Relaxed structures: TiCoCuAl

A uniaxial stress strained TiCoCuAl along [100]. Positive strain is tensile. The atoms and the rest of the lattice relaxed, so that the only stress is the imposed one.

TiCoCuAl (P4mm), relaxed in r2SCAN (VASP):
{"group": "P4mm", "cell": {"a": 2.814, "c": 6.455}, "sites": [["Al", "1a", 0, 0, 0.7614], ["Co", "1b", 0.5, 0.5, 0.9881], ["Cu", "1b", 0.5, 0.5, 0.5203], ["Ti", "1a", 0, 0, 0.2302]]}

TiCoCuAl (P4mm), -0.5% uniaxial strain along [100], relaxed in PBEsol (VASP):
{"group": "Pmm2", "cell": {"a": 2.792, "b": 2.81, "c": 6.442}, "sites": [["Al", "1a", 0, 0, 0.7621], ["Co", "1d", 0.5, 0.5, 0.9908], ["Cu", "1d", 0.5, 0.5, 0.5177], ["Ti", "1a", 0, 0, 0.2294]]}

TiCoCuAl (P4mm), +0.5% uniaxial strain along [100], relaxed in PBEsol (VASP):
{"group": "Pmm2", "cell": {"a": 2.803, "b": 2.82, "c": 6.414}, "sites": [["Al", "1a", 0, 0, 0.2383], ["Co", "1d", 0.5, 0.5, 0.0089], ["Cu", "1d", 0.5, 0.5, 0.4822], ["Ti", "1a", 0, 0, 0.7706]]}

TiCoCuAl (P4mm), +1% uniaxial strain along [100], relaxed in PBEsol (VASP):
{"group": "Pmm2", "cell": {"a": 2.8, "b": 2.834, "c": 6.399}, "sites": [["Al", "1a", 0, 0, 0.2385], ["Co", "1d", 0.5, 0.5, 0.0087], ["Cu", "1d", 0.5, 0.5, 0.4822], ["Ti", "1a", 0, 0, 0.7706]]}

TiCoCuAl (P4mm), +1% uniaxial strain along [100], relaxed in r2SCAN (VASP):
{"group": "Pmm2", "cell": {"a": 2.81, "b": 2.841, "c": 6.425}, "sites": [["Al", "1a", 0, 0, 0.2391], ["Co", "1d", 0.5, 0.5, 0.0115], ["Cu", "1d", 0.5, 0.5, 0.4797], ["Ti", "1a", 0, 0, 0.7697]]}

TiCoCuAl (P4mm), +1% uniaxial strain along [100], other dimensions held, relaxed in PBEsol (VASP):
{"group": "Pmm2", "cell": {"a": 2.806, "b": 2.834, "c": 6.427}, "sites": [["Al", "1a", 0, 0, 0.2382], ["Co", "1d", 0.5, 0.5, 0.0086], ["Cu", "1d", 0.5, 0.5, 0.4823], ["Ti", "1a", 0, 0, 0.7709]]}
